Trigonal Gd2Fe15Co2 from first principles

The starting structure is that of Nd2Fe15Co2 (R-3m), with Nd replaced by Gd.

VASP relaxed the atoms and the lattice in PBE+U, with PBE PAW potentials (Fe_pv, Co, Gd), a 520 eV cutoff, Gaussian smearing of 0.1 eV, U = 6 eV on Gd f and 4×4×4 k-points along the computed cell's own vectors. The spins are collinear and spin–orbit coupling is left out, so no moment has an orbital part. An atom's moment is the part within a sphere round it, so the atoms' moments needn't add up to the cell's. In a test, such moments on V to Ni lay typically 0.2 to 0.4 μB from measured ordered moments. In a test, a search of spin orders like the one below ended with antiparallel spins for three in four known antiferromagnets, and with parallel ones for seven in eight ferromagnets.

Computing times, on virtual CPUs of a shared Intel Xeon server
Method | k-points | Work | Runs | Total CPU time
PBE+U (VASP) | 4×4×4 | 1 cell of 19 atoms, relaxed | 5 | 4.6 h
A total includes any relaxation, mostly from another method's geometry, and further runs for band edges, spin states, other properties or references, whose cells and meshes can differ.

The PBE+U formation energy is against the pure elements, each relaxed by the same method, and has no fitted corrections. In a test on known compounds, such values lay typically 0.05 eV per atom from measured enthalpies, and over 0.18 in one case of ten. It doesn't show whether the crystal is stable against other compounds.

The crystal is trigonal (R-3m). Its 19-atom cell in JSON:
{"lattice_angstrom": [[4.2391, 2.4474, 4.1512], [-4.2391, 2.4474, 4.1512], [0.0, -4.8948, 4.1512]], "species": ["Fe", "Fe", "Fe", "Fe", "Fe", "Fe", "Fe", "Fe", "Fe", "Fe", "Fe", "Fe", "Fe", "Fe", "Fe", "Co", "Co", "Gd", "Gd"], "fractional": [[0.0, 0.0, 0.5], [0.0, 0.5, 0.0], [0.5, 0.0, 0.0], [0.2949, 0.7051, 0.0], [0.7051, 0.0, 0.2949], [0.0, 0.2949, 0.7051], [0.2949, 0.0, 0.7051], [0.0, 0.7051, 0.2949], [0.7051, 0.2949, 0.0], [0.3412, 0.3412, 0.8446], [0.3412, 0.8446, 0.3412], [0.8446, 0.3412, 0.3412], [0.6588, 0.6588, 0.1554], [0.6588, 0.1554, 0.6588], [0.1554, 0.6588, 0.6588], [0.9066, 0.9066, 0.9066], [0.0934, 0.0934, 0.0934], [0.6586, 0.6586, 0.6586], [0.3414, 0.3414, 0.3414]]}

Spin moments in μB, in the same order of atoms:
PBE+U: 2.29 2.29 2.29 2.52 2.52 2.52 2.52 2.52 2.52 2.43 2.43 2.43 2.43 2.43 2.43 1.78 1.78 −7.08 −7.08

Property | Method and value
Net spin moment of the 19-atom cell | PBE+U gives 24.14 μB
Formation energy | PBE+U gives 0.007 eV/atom
Volume | PBE+U gives 13.60 Å³ per atom

In PBE+U the state given has antiparallel spins that don't cancel, and no gap or one of under 0.1 eV. Its spins started with sizes of 3 μB on Fe, 2.5 μB on Co and 7 μB on Gd. The crystal was first relaxed from a start with the spin of Gd opposed to those of the 3d metals, and one other pattern of signs was then tried at that geometry. The first state is the one given. The other had parallel spins, with a net moment of 52.07 μB for this cell, and lay 32 meV per atom of Co, Fe or Gd above it. An order that wasn't tried may lie lower. The relaxation kept the symmetry of the atoms and their starting spins. Any distortions of under 0.02 Å were then averaged out.